Relaxed structures: TiZn

Films of TiZn with (110) faces were cut to different thicknesses. Each has the bulk's composition, and bare surfaces. The in-plane lattice was held at the bulk's, and all atoms relaxed.

The (110) surface of TiZn (Pm-3m), 4.4 Å film, relaxed in PBEsol (GPAW) (doubtful):
4
Lattice="3.099 0 0 0 4.3827 0 0 0 15.1905" pbc="T T F"
Zn 1.55 0 6.095
Ti 0 2.191 6.94
Ti 0 0 8.251
Zn 1.55 2.191 9.096
